Relaxed structures: ScS

Films of ScS with (11-20) faces were cut to different thicknesses. Each has the bulk's composition, and bare surfaces. The in-plane lattice was held at the bulk's, and all atoms relaxed.

The (11-20) surface of ScS (P63/mmc), 3.6 Å film, relaxed in r2SCAN:
16
Lattice="12.3664 0 0 0 6.3084 0 0 0 14.7955" pbc="T T F"
S 3.092 0 6.248
S 9.275 0 6.248
S 0 3.154 6.248
S 6.183 3.154 6.248
Sc 1.546 1.577 7.398
Sc 4.637 1.577 7.398
Sc 7.729 1.577 7.398
Sc 10.821 1.577 7.398
Sc 1.546 4.731 7.398
Sc 4.637 4.731 7.398
Sc 7.729 4.731 7.398
Sc 10.821 4.731 7.398
S 0 0 8.547
S 6.183 0 8.547
S 3.092 3.154 8.547
S 9.275 3.154 8.547

The (11-20) surface of ScS (P63/mmc), 3.6 Å film, relaxed in PBEsol:
16
Lattice="12.2725 0 0 0 6.2206 0 0 0 14.7955" pbc="T T F"
S 3.068 0 6.247
S 9.204 0 6.247
S 0 3.11 6.247
S 6.136 3.11 6.247
Sc 1.534 1.555 7.398
Sc 4.602 1.555 7.398
Sc 7.67 1.555 7.398
Sc 10.738 1.555 7.398
Sc 1.534 4.665 7.398
Sc 4.602 4.665 7.398
Sc 7.67 4.665 7.398
Sc 10.738 4.665 7.398
S 0 0 8.549
S 6.136 0 8.549
S 3.068 3.11 8.549
S 9.204 3.11 8.549

The (11-20) surface of ScS (P63/mmc), 5.4 Å film, relaxed in r2SCAN:
24
Lattice="12.3664 0 0 0 6.3084 0 0 0 16.591" pbc="T T F"
S 9.275 0.784 6.433
S 0 3.154 6.38
S 6.183 3.154 6.38
S 3.092 5.524 6.433
Sc 1.44 1.133 6.725
Sc 4.743 1.133 6.725
Sc 7.623 5.176 6.725
Sc 10.926 5.176 6.725
S 0 0 8.295
S 6.183 0 8.295
Sc 7.654 1.962 8.295
Sc 10.896 1.962 8.295
S 3.092 2.252 8.295
S 9.275 4.056 8.295
Sc 1.471 4.346 8.295
Sc 4.713 4.346 8.295
Sc 1.44 1.133 9.866
Sc 4.743 1.133 9.866
Sc 7.623 5.176 9.866
Sc 10.926 5.176 9.866
S 9.275 0.784 10.158
S 0 3.154 10.211
S 6.183 3.154 10.211
S 3.092 5.524 10.158

The (11-20) surface of ScS (P63/mmc), 5.4 Å film, relaxed in PBEsol:
24
Lattice="12.2725 0 0 0 6.2206 0 0 0 16.591" pbc="T T F"
S 0 3.11 6.389
S 6.136 3.11 6.389
S 9.204 0.796 6.464
S 3.068 5.425 6.464
Sc 1.432 1.11 6.733
Sc 4.704 1.11 6.733
Sc 7.568 5.111 6.733
Sc 10.84 5.111 6.733
S 0 0 8.295
S 6.136 0 8.295
Sc 7.593 1.953 8.295
Sc 10.816 1.953 8.295
S 3.068 2.201 8.295
S 9.204 4.019 8.295
Sc 1.457 4.268 8.295
Sc 4.68 4.268 8.295
Sc 1.432 1.11 9.858
Sc 4.704 1.11 9.858
Sc 7.568 5.111 9.858
Sc 10.84 5.111 9.858
S 9.204 0.796 10.127
S 3.068 5.425 10.127
S 0 3.11 10.202
S 6.136 3.11 10.202

The (11-20) surface of ScS (P63/mmc), 7.2 Å film, relaxed in r2SCAN:
32
Lattice="12.3664 0 0 0 6.3084 0 0 0 18.3865" pbc="T T F"
S 0 3.154 6.296
S 6.183 3.154 6.296
S 9.275 0.759 6.415
S 3.092 5.55 6.415
Sc 1.438 1.127 6.793
Sc 4.745 1.127 6.793
Sc 7.621 5.181 6.793
Sc 10.929 5.181 6.793
Sc 7.639 2.035 8.178
Sc 10.91 2.035 8.178
Sc 1.456 4.274 8.178
Sc 4.727 4.274 8.178
S 3.092 2.211 8.337
S 9.275 4.097 8.337
S 0 0 8.413
S 6.183 0 8.413
S 9.275 0.943 10.05
S 0 3.154 9.973
S 6.183 3.154 9.973
S 3.092 5.365 10.05
Sc 1.456 1.119 10.208
Sc 4.727 1.119 10.208
Sc 7.639 5.189 10.208
Sc 10.91 5.189 10.208
Sc 7.621 2.027 11.593
Sc 10.929 2.027 11.593
Sc 1.438 4.282 11.593
Sc 4.745 4.282 11.593
S 3.092 2.396 11.971
S 9.275 3.913 11.971
S 0 0 12.09
S 6.183 0 12.09

The (11-20) surface of ScS (P63/mmc), 7.2 Å film, relaxed in PBEsol:
32
Lattice="12.2725 0 0 0 6.2206 0 0 0 18.3865" pbc="T T F"
S 0 3.11 6.32
S 6.136 3.11 6.32
S 9.204 0.764 6.455
S 3.068 5.456 6.455
Sc 1.431 1.111 6.82
Sc 4.706 1.111 6.82
Sc 7.567 5.11 6.82
Sc 10.842 5.11 6.82
Sc 7.581 2.014 8.191
Sc 10.828 2.014 8.191
Sc 1.445 4.206 8.191
Sc 4.691 4.206 8.191
S 0 0 8.422
S 6.136 0 8.422
S 3.068 2.17 8.361
S 9.204 4.051 8.361
S 9.204 0.94 10.025
S 0 3.11 9.965
S 6.136 3.11 9.965
S 3.068 5.28 10.025
Sc 1.445 1.096 10.195
Sc 4.691 1.096 10.195
Sc 7.581 5.125 10.195
Sc 10.828 5.125 10.195
Sc 7.567 2 11.566
Sc 10.842 2 11.566
Sc 1.431 4.221 11.566
Sc 4.706 4.221 11.566
S 3.068 2.346 11.931
S 9.204 3.875 11.931
S 0 0 12.067
S 6.136 0 12.067

The (11-20) surface of ScS (P63/mmc), 9.0 Å film, relaxed in r2SCAN:
40
Lattice="12.3664 0 0 0 6.3084 0 0 0 20.182" pbc="T T F"
S 0 3.154 6.325
S 6.183 3.154 6.325
S 9.275 0.789 6.422
S 3.092 5.519 6.422
Sc 1.465 1.145 6.747
Sc 4.718 1.145 6.747
Sc 7.648 5.164 6.747
Sc 10.902 5.164 6.747
Sc 7.657 1.993 8.154
Sc 10.892 1.993 8.154
Sc 1.474 4.315 8.154
Sc 4.709 4.315 8.154
S 0 0 8.307
S 6.183 0 8.307
S 3.092 2.216 8.323
S 9.275 4.092 8.323
Sc 1.436 1.048 10.091
Sc 4.747 1.048 10.091
S 9.275 1.013 10.091
S 0 3.154 10.091
S 6.183 3.154 10.091
S 3.092 5.296 10.091
Sc 7.619 5.26 10.091
Sc 10.931 5.26 10.091
S 0 0 11.875
S 6.183 0 11.875
S 3.092 2.216 11.859
S 9.275 4.092 11.859
Sc 7.657 1.993 12.028
Sc 10.892 1.993 12.028
Sc 1.474 4.315 12.028
Sc 4.709 4.315 12.028
Sc 1.465 1.145 13.435
Sc 4.718 1.145 13.435
Sc 7.648 5.164 13.435
Sc 10.902 5.164 13.435
S 9.275 0.789 13.76
S 3.092 5.519 13.76
S 0 3.154 13.857
S 6.183 3.154 13.857

The (11-20) surface of ScS (P63/mmc), 9.0 Å film, relaxed in PBEsol:
40
Lattice="12.2725 0 0 0 6.2206 0 0 0 20.182" pbc="T T F"
S 0 3.11 6.359
S 6.136 3.11 6.359
S 9.204 0.796 6.48
S 3.068 5.424 6.48
Sc 1.455 1.124 6.783
Sc 4.681 1.124 6.783
Sc 7.592 5.097 6.783
Sc 10.817 5.097 6.783
Sc 7.592 1.985 8.197
Sc 10.816 1.985 8.197
Sc 1.456 4.236 8.197
Sc 4.68 4.236 8.197
S 0 0 8.33
S 6.136 0 8.33
S 3.068 2.175 8.353
S 9.204 4.045 8.353
Sc 1.427 1.035 10.091
Sc 4.709 1.035 10.091
S 9.204 1.011 10.091
S 0 3.11 10.091
S 6.136 3.11 10.091
S 3.068 5.209 10.091
Sc 7.564 5.185 10.091
Sc 10.845 5.185 10.091
S 3.068 2.175 11.828
S 9.204 4.045 11.828
S 0 0 11.852
S 6.136 0 11.852
Sc 7.592 1.985 11.985
Sc 10.816 1.985 11.985
Sc 1.456 4.236 11.985
Sc 4.68 4.236 11.985
Sc 1.455 1.124 13.399
Sc 4.681 1.124 13.399
Sc 7.592 5.097 13.399
Sc 10.817 5.097 13.399
S 9.204 0.796 13.702
S 3.068 5.424 13.702
S 0 3.11 13.823
S 6.136 3.11 13.823
